Crystal record: La4Zn4Al3In (Pm)

This crystal was built from LaZnAl (C2/m) by replacing 25% of the Al by In in an ordered pattern.

How was it computed?
The DFT code relaxed the cell in r2SCAN, with the DFT code's soft PAW datasets, plane waves to 500 eV, Gaussian smearing of 0.1 eV. A copy was also relaxed with PBEsol and the machine-learned potential MACE-MPA-0.

Computing times, on virtual CPUs of a shared AMD EPYC server
Method | k-points | One run
r2SCAN | 7×4×4 | 2.3 min on 1 CPU
PBEsol | 7×4×4 | 90 s on 1 CPU
MACE-MPA-0 | n/a | under 1 s on 1 CPU
One run is the wall time to compute the 12-atom cell from scratch, at fixed geometry with those k-points, plus any analysis of its bands, orbitals and charges, which differs between methods.

The density of states is a broadened average over interpolated bands, and can be 20% or more from the value at the Fermi level itself.

Where are the atoms?
The crystal is monoclinic, Pm (No. 6), with a = 7.752 Å, b = 4.698 Å, c = 7.804 Å, β = 91.3°. Its sites are In 1a (0.054, 0, 0.663); Al 1b (0.559, 1/2, 0.160), 1a (0.937, 0, 0.330), 1b (0.440, 1/2, 0.837); Zn 1a (0.446, 0, 0.663), 1b (0.940, 1/2, 0.165), 1a (0.562, 0, 0.335), 1b (0.062, 1/2, 0.849); La 1a (0.250, 0, 0.043), 1b (0.743, 1/2, 0.534), 1a (0.751, 0, 0.963), 1b (0.256, 1/2, 0.457).

What does the calculation predict?
Property | r2SCAN | PBEsol | MACE-MPA-0
Formation energy (eV/atom) | −0.497 | −0.431 | −0.442
Volume per atom (Å³) | 23.68 | 22.77 | 24.06
Bulk modulus (GPa) | 56 | 59 | 55
Density of states within 0.4 eV of E_F (states/eV per atom) | 0.52 | 0.62 | n/a
Shear modulus (GPa) | 40 | 39 | 30

It has no band gap in r2SCAN, and the states at the Fermi level are mainly La d.

What is known of its stability?
At 0 K, PBEsol finds no imaginary vibration at the zone centre. Its r2SCAN energy of mixing from LaZnAl and LaZnIn in the C2/m structure is +4 meV/atom.